Crystal record: BaSrCdB2O6 (Cm)

BaSrCdB2O6 was derived from Ba2CaB2O6 (C2/m) by replacing 50% of the Ba by Sr in an ordered pattern, then replacing Ca by Cd.

Our DFT code relaxed the cell in r2SCAN, with our DFT code's soft PAW datasets, plane waves to 500 eV, Gaussian smearing of 0.02 eV. That geometry also served for the hybrid HSE06 (Quantum ESPRESSO). A copy was also relaxed with PBEsol (our DFT code) and the machine-learned potential MACE-MPA-0.

Computing times, on virtual CPUs of a shared AMD EPYC server
Method | k-points | One run
r2SCAN (our DFT code) | 5×5×4 | 62 s on 1 CPU
PBEsol (our DFT code) | 5×5×4 | 45 s on 1 CPU
r2SCAN+D3(BJ) (our DFT code) | 5×5×4 | 28 s on 1 CPU
mTASK (VASP) | 5×5×4 | not given
HSE06 (Quantum ESPRESSO) | 3×3×3 | not given
HISS (our DFT code) | 3×3×3 | 70 s on 1 CPU
HSE06+BSE (VASP) | 5×5×4 | not given
MACE-MPA-0 | n/a | under 1 s on 1 CPU
One run is the wall time to compute the 11-atom cell from scratch, at fixed geometry with those k-points, plus any analysis of its bands, orbitals and charges, which differs between methods. The time of a method with +BSE in its name includes its semilocal bands and screening, but not the run whose gap it borrows.

Property | Method and value
Band gap (eV) | r2SCAN gives 3.88, HSE06 gives 4.77, PBEsol gives 3.19
Formation energy (eV/atom) | r2SCAN gives −2.696, PBEsol gives −2.524, MACE-MPA-0 gives −2.601
Volume per atom (Å³) | r2SCAN gives 13.04, PBEsol gives 12.82, MACE-MPA-0 gives 13.65
Mean static permittivity | r2SCAN gives 12.1, PBEsol gives 13.3
Bulk modulus (GPa) | PBEsol gives 92, MACE-MPA-0 gives 78
Harmonic-mean electron mass (m_e) | r2SCAN gives 0.461, PBEsol gives 0.453
Long-wavelength refractive index | r2SCAN gives 1.81, PBEsol gives 1.89

In r2SCAN the gap is direct; the valence edge is mainly O p. Excitons were added by the Bethe-Salpeter equation (HSE06+BSE, in VASP), on PBEsol bands moved rigidly to the gap of HSE06. The equation's k-mesh and limited bands can put its refractive index 5% off, or 10% near the absorption edge. HSE06's gap is often 1 to 3 eV too narrow in a wide-gap crystal, and about 1 eV in a thin film, which puts the excitons too low by as much, and an index up to 15% too high. In HSE06+BSE, the mean refractive index at 589 nm is 1.94.

At 0 K, r2SCAN finds no imaginary vibration at the zone centre.

The crystal is monoclinic, Cm (No. 8), with a = 9.532 Å, b = 5.293 Å, c = 6.482 Å, β = 118.7°. Its sites are B 2a (0.448, 0, 0.244), 2a (0.554, 0, 0.754); O 2a (0.284, 0, 0.141), 2a (0.714, 0, 0.819), 4b (0.032, 0.274, 0.293), 4b (0.470, 0.223, 0.722); Cd 2a (0.997, 0, 0.002); Sr 2a (0.207, 0, 0.695); Ba 2a (0.792, 0, 0.315). Cd has 6 O at 2.25 to 2.43 Å.